Relaxed structures: RhCo

The Co and Rh atoms of RhCo were arranged in different patterns on the sites that they share. All patterns used one cell of 8 atoms, and the atoms and the lattice relaxed.

RhCo (P4/mmm), spin-polarized, relaxed in PBEsol (VASP):
{"group": "P4/mmm", "cell": {"a": 2.599, "c": 3.543}, "sites": [["Co", "1a", 0, 0, 0], ["Rh", "1d", 0.5, 0.5, 0.5]]}

RhCo (Imma), spin-polarized, relaxed in PBEsol (VASP):
{"group": "Imma", "cell": {"a": 5.165, "b": 7.335, "c": 5.119}, "sites": [["Co", "4b", 0, 0, 0.5], ["Co", "4d", 0.25, 0.25, 0.75], ["Rh", "4a", 0, 0, 0], ["Rh", "4c", 0.25, 0.25, 0.25]]}

RhCo (Fd-3m), spin-polarized, relaxed in PBEsol (VASP):
{"group": "Fd-3m", "origin": 2, "cell": {"a": 7.321}, "sites": [["Co", "16c", 0, 0, 0], ["Rh", "16d", 0, 0, 0.5]]}
